Relaxed structures: Rb2AgCoCl6

One point defect at a time was put into Rb2AgCoCl6: Ag-on-Rb antisite; Ag vacancy. The perfect cell has 40 atoms. Its lattice was held, and the atoms relaxed.

Rb2AgCoCl6 (Fm-3m), relaxed in r2SCAN:
{"group": "Fm-3m", "cell": {"a": 9.896}, "sites": [["Ag", "4a", 0, 0, 0], ["Cl", "24e", 0, 0, 0.2692], ["Co", "4b", 0, 0, 0.5], ["Rb", "8c", 0.25, 0.25, 0.25]]}

Rb2AgCoCl6 (Fm-3m), relaxed in PBEsol:
{"group": "Fm-3m", "cell": {"a": 9.741}, "sites": [["Ag", "4a", 0, 0, 0], ["Cl", "24e", 0, 0, 0.2682], ["Co", "4b", 0, 0, 0.5], ["Rb", "8c", 0.25, 0.25, 0.25]]}

Rb2AgCoCl6 (Fm-3m), relaxed in r2SCAN+rVV10:
{"group": "Fm-3m", "cell": {"a": 9.814}, "sites": [["Ag", "4a", 0, 0, 0], ["Cl", "24e", 0, 0, 0.2682], ["Co", "4b", 0, 0, 0.5], ["Rb", "8c", 0.25, 0.25, 0.25]]}

A neutral Ag-on-Rb antisite in Rb2AgCoCl6 (Fm-3m), 40-atom cell, relaxed in r2SCAN:
40
Lattice="-9.8957 0 0 0 0 9.8957 0 9.8957 0" pbc="T T T"
Co -4.972 0.073 0.036
Ag -5.01 4.978 0.039
Cl -0.061 2.694 0.122
Cl -5.085 7.679 0.066
Cl -7.251 0.253 0.18
Cl -0.072 5.128 2.246
Cl -4.95 0.14 2.319
Rb -2.477 2.564 2.428
Rb -7.422 7.283 2.428
Rb -2.515 7.412 2.467
Cl -9.878 9.613 2.607
Ag -7.464 1.424 2.672
Cl -4.924 4.99 2.679
Cl -9.404 2.224 4.492
Cl -2.183 0.311 4.902
Cl -5.168 2.685 4.895
Ag -9.856 4.893 4.885
Cl -7.553 9.571 4.873
Co -9.816 9.884 4.872
Ag -4.844 0.039 5.004
Cl -2.649 4.779 4.966
Co -4.943 4.963 4.952
Cl -7.214 5.162 4.985
Cl -4.76 7.257 4.969
Cl -0.21 7.639 5.129
Cl -9.781 0.272 7.142
Cl -4.934 4.954 7.244
Rb -7.386 2.58 7.445
Rb -7.436 7.4 7.444
Rb -2.508 2.508 7.477
Rb -2.53 7.413 7.468
Cl -0.028 4.831 7.57
Cl -5.061 0.018 7.651
Cl -9.881 7.269 9.722
Ag -0.028 0.044 9.811
Cl -4.844 2.335 9.872
Cl -7.651 4.933 9.874
Cl -2.322 5.024 9.853
Co -0.031 4.972 9.866
Cl -2.695 9.841 9.882

A neutral Ag-on-Rb antisite in Rb2AgCoCl6 (Fm-3m), 40-atom cell, relaxed in PBEsol:
40
Lattice="-9.7414 0 0 0 0 9.7414 0 9.7414 0" pbc="T T T"
Co -4.904 0.097 0.038
Cl -7.531 4.793 0.003
Cl -2.653 9.646 0.025
Cl -0.129 2.641 0.096
Ag -4.941 4.918 0.053
Cl -7.147 0.364 0.165
Cl -5.073 7.58 0.155
Cl -0.107 5.039 2.215
Cl -4.924 0.286 2.287
Rb -2.448 2.544 2.375
Rb -7.329 7.114 2.427
Rb -2.495 7.281 2.428
Ag -7.401 1.339 2.63
Cl -4.861 4.839 2.641
Cl -9.716 9.395 2.551
Cl -9.203 2.169 4.361
Cl -2.144 0.322 4.792
Ag -9.686 4.797 4.8
Cl -4.694 7.157 4.839
Cl -7.422 9.365 4.82
Co -9.651 9.713 4.785
Ag -4.758 0.036 4.922
Cl -5.035 2.636 4.917
Cl -2.579 4.734 4.885
Co -4.85 4.888 4.891
Cl -7.099 5.059 4.947
Cl -0.223 7.504 5.072
Cl -9.629 0.294 7.025
Cl -4.826 4.949 7.156
Rb -7.251 2.549 7.326
Rb -2.445 2.484 7.319
Cl -0.015 4.765 7.433
Rb -7.314 7.262 7.35
Rb -2.497 7.328 7.354
Cl -4.982 9.692 7.527
Ag -0.028 0.038 9.645
Cl -4.694 2.324 9.613
Cl -9.687 7.162 9.573
Co -0.038 4.893 9.705
Cl -2.302 4.996 9.672

A neutral Ag-on-Rb antisite in Rb2AgCoCl6 (Fm-3m), 40-atom cell, relaxed in r2SCAN+rVV10:
40
Lattice="-9.8141 0 0 0 0 9.8141 0 9.8141 0" pbc="T T T"
Cl -0.104 2.664 0.047
Co -4.907 0.082 0.069
Cl -4.713 2.329 0.138
Cl -7.154 0.374 0.43
Cl -0.052 5.032 2.225
Rb -7.397 7.276 2.346
Cl -4.675 9.771 2.323
Rb -2.375 2.474 2.431
Rb -2.465 7.311 2.432
Cl -4.903 5.05 2.605
Cl -0.099 9.601 2.596
Ag -7.134 1.672 2.806
Cl -9.335 2.219 4.535
Cl -5.291 2.639 4.631
Cl -7.495 9.478 4.746
Ag -0.016 4.846 4.837
Co -9.747 9.8 4.848
Cl -2.675 4.637 4.896
Co -4.954 4.903 4.857
Cl -7.204 5.168 4.881
Ag -4.818 0.019 4.996
Cl -2.188 0.316 4.993
Cl -4.704 7.172 4.997
Cl -0.229 7.552 5.042
Cl -9.621 0.183 7.125
Cl -4.945 4.766 7.141
Rb -7.39 7.333 7.331
Rb -7.395 2.571 7.387
Rb -2.495 7.321 7.389
Rb -2.467 2.476 7.467
Cl -0.043 4.844 7.483
Cl -5.162 0.161 7.61
Cl -9.763 7.221 9.669
Cl -2.651 9.705 9.656
Ag -9.78 0.044 9.772
Cl -7.581 4.85 9.786
Ag -4.97 4.948 9.799
Co -0.032 4.933 9.773
Cl -2.315 5.016 9.772
Cl -5.109 7.619 9.766

A neutral Ag vacancy in Rb2AgCoCl6 (Fm-3m), 40-atom cell, spin-polarized, relaxed in r2SCAN:
{"group": "Pm-3m", "cell": {"a": 9.896}, "sites": [["Ag", "3c", 0, 0.5, 0.5], ["Cl", "6e", 0, 0, 0.2705], ["Cl", "6f", 0.2646, 0.5, 0.5], ["Cl", "12h", 0, 0.2412, 0.5], ["Co", "1b", 0.5, 0.5, 0.5], ["Co", "3d", 0, 0, 0.5], ["Rb", "8g", 0.2498, 0.2498, 0.2498]]}

A neutral Ag vacancy in Rb2AgCoCl6 (Fm-3m), 40-atom cell, spin-polarized, relaxed in PBEsol (doubtful):
{"group": "Pm-3m", "cell": {"a": 9.741}, "sites": [["Ag", "3c", 0, 0.5, 0.5], ["Cl", "6e", 0, 0, 0.2732], ["Cl", "6f", 0.2683, 0.5, 0.5], ["Cl", "12h", 0, 0.2326, 0.5], ["Co", "1b", 0.5, 0.5, 0.5], ["Co", "3d", 0, 0, 0.5], ["Rb", "8g", 0.2455, 0.2455, 0.2455]]}

A neutral Ag vacancy in Rb2AgCoCl6 (Fm-3m), 40-atom cell, spin-polarized, relaxed in r2SCAN+rVV10:
{"group": "Pm-3m", "cell": {"a": 9.814}, "sites": [["Ag", "3c", 0, 0.5, 0.5], ["Cl", "6e", 0, 0, 0.2692], ["Cl", "6f", 0.2637, 0.5, 0.5], ["Cl", "12h", 0, 0.242, 0.5], ["Co", "1b", 0.5, 0.5, 0.5], ["Co", "3d", 0, 0, 0.5], ["Rb", "8g", 0.2494, 0.2494, 0.2494]]}
